Relaxed structures: Mg3Y3AuCu2

Films of Mg3Y3AuCu2 with (10-10) faces were cut to different thicknesses. Each has the bulk's composition, and bare surfaces. Indices refer to the conventional cell of the ordered crystal (P-62m). The in-plane lattice was held at the bulk's, and all atoms relaxed.

Mg3Y3AuCu2 (P-62m), relaxed in PBEsol:
{"group": "P-62m", "cell": {"a": 7.398, "c": 4.025}, "sites": [["Au", "1a", 0, 0, 0], ["Cu", "2d", "1/3", "2/3", 0.5], ["Mg", "3g", 0, 0.2499, 0.5], ["Y", "3f", 0, 0.5852, 0]]}

The (10-10) surface of Mg3Y3AuCu2 (P-62m), 6.4 Å film, relaxed in r2SCAN:
9
Lattice="7.4708 0 0 0 4.0637 0 0 0 18.3159" pbc="T T F"
Y 2.01 0 6.677
Cu 0.045 2.032 7.247
Mg 4.777 2.032 7.457
Au 3.713 0 9.158
Y 6.829 0 9.158
Mg 1.94 2.032 9.158
Mg 4.777 2.032 10.858
Cu 0.045 2.032 11.069
Y 2.01 0 11.638

The (10-10) surface of Mg3Y3AuCu2 (P-62m), 6.4 Å film, relaxed in PBEsol:
9
Lattice="7.3982 0 0 0 4.0254 0 0 0 18.3159" pbc="T T F"
Y 1.976 0 6.695
Cu 0.043 2.013 7.252
Mg 4.741 2.013 7.447
Au 3.68 0 9.158
Y 6.782 0 9.158
Mg 1.912 2.013 9.158
Mg 4.741 2.013 10.869
Cu 0.043 2.013 11.064
Y 1.976 0 11.621

The (10-10) surface of Mg3Y3AuCu2 (P-62m), 12.8 Å film, relaxed in r2SCAN:
18
Lattice="7.4708 0 0 0 4.0637 0 0 0 24.723" pbc="T T F"
Y 1.94 0 6.64
Cu 0.044 2.032 7.3
Mg 4.785 2.032 7.362
Au 3.732 0 8.983
Y 6.836 0 9.211
Mg 1.921 2.032 9.213
Mg 4.666 2.032 10.693
Cu 0.014 2.032 11.327
Y 2.212 0 11.814
Y 5.948 0 12.909
Cu 3.749 2.032 13.396
Mg 0.93 2.032 14.03
Y 3.1 0 15.512
Mg 5.656 2.032 15.51
Au 7.467 0 15.74
Mg 1.05 2.032 17.362
Cu 3.779 2.032 17.423
Y 5.675 0 18.083

The (10-10) surface of Mg3Y3AuCu2 (P-62m), 12.8 Å film, relaxed in PBEsol:
18
Lattice="7.3982 0 0 0 4.0254 0 0 0 24.723" pbc="T T F"
Y 1.903 0 6.698
Cu 0.04 2.013 7.339
Mg 4.747 2.013 7.373
Au 3.7 0 9.011
Y 6.778 0 9.242
Mg 1.889 2.013 9.257
Mg 4.629 2.013 10.717
Cu 0.014 2.013 11.339
Y 2.195 0 11.826
Y 5.894 0 12.897
Cu 3.713 2.013 13.384
Mg 0.93 2.013 14.006
Y 3.079 0 15.481
Mg 5.588 2.013 15.466
Au 0 0 15.712
Mg 1.048 2.013 17.35
Cu 3.739 2.013 17.384
Y 5.602 0 18.025

The (10-10) surface of Mg3Y3AuCu2 (P-62m), 19.2 Å film, relaxed in r2SCAN:
27
Lattice="7.4708 0 0 0 4.0637 0 0 0 31.1302" pbc="T T F"
Y 1.921 0 6.619
Cu 0.035 2.032 7.285
Mg 4.778 2.032 7.339
Au 3.725 0 8.949
Y 6.819 0 9.184
Mg 1.912 2.032 9.196
Mg 4.654 2.032 10.677
Cu 0 2.032 11.299
Y 2.209 0 11.805
Y 5.941 0 12.897
Cu 3.754 2.032 13.412
Mg 0.948 2.032 13.975
Au 0.017 0 15.565
Y 3.13 0 15.565
Mg 5.641 2.032 15.565
Mg 0.948 2.032 17.155
Cu 3.754 2.032 17.718
Y 5.941 0 18.233
Y 2.209 0 19.326
Cu 0 2.032 19.831
Mg 4.654 2.032 20.454
Y 6.819 0 21.946
Mg 1.912 2.032 21.935
Au 3.725 0 22.182
Cu 0.035 2.032 23.845
Mg 4.778 2.032 23.791
Y 1.921 0 24.512

The (10-10) surface of Mg3Y3AuCu2 (P-62m), 19.2 Å film, relaxed in PBEsol:
27
Lattice="7.3982 0 0 0 4.0254 0 0 0 31.1302" pbc="T T F"
Y 1.889 0 6.71
Cu 0.032 2.013 7.355
Mg 4.741 2.013 7.385
Au 3.694 0 9.012
Y 6.762 0 9.249
Mg 1.881 2.013 9.27
Mg 4.618 2.013 10.734
Cu 0.001 2.013 11.342
Y 2.187 0 11.847
Y 5.883 0 12.922
Cu 3.714 2.013 13.434
Mg 0.945 2.013 13.977
Au 0.018 0 15.565
Y 3.099 0 15.565
Mg 5.57 2.013 15.565
Mg 0.945 2.013 17.153
Cu 3.714 2.013 17.696
Y 5.883 0 18.208
Y 2.187 0 19.283
Cu 0.001 2.013 19.788
Mg 4.618 2.013 20.396
Y 6.762 0 21.882
Mg 1.881 2.013 21.86
Au 3.694 0 22.118
Mg 4.741 2.013 23.745
Cu 0.032 2.013 23.775
Y 1.889 0 24.42
